Relaxed structures: Ni3Cu5

In Ni3Cu5, every Ni atom was replaced by Al, Co or Pt. Each began in the structure of Ni3Cu5, and the atoms and the lattice relaxed within its symmetry.

Al3Cu5 (P2/m), held on the lattice of Ni3Cu5, relaxed in PBE (Quantum ESPRESSO):
{"group": "P2/m", "cell": {"a": 4.387, "b": 2.525, "c": 8.395, "beta": 100.01}, "sites": [["Al", "1d", 0.5, 0, 0], ["Al", "2m", 0.2346, 0, 0.258], ["Cu", "1b", 0, 0.5, 0], ["Cu", "1c", 0, 0, 0.5], ["Cu", "1h", 0.5, 0.5, 0.5], ["Cu", "2n", 0.2645, 0.5, 0.7502]]}
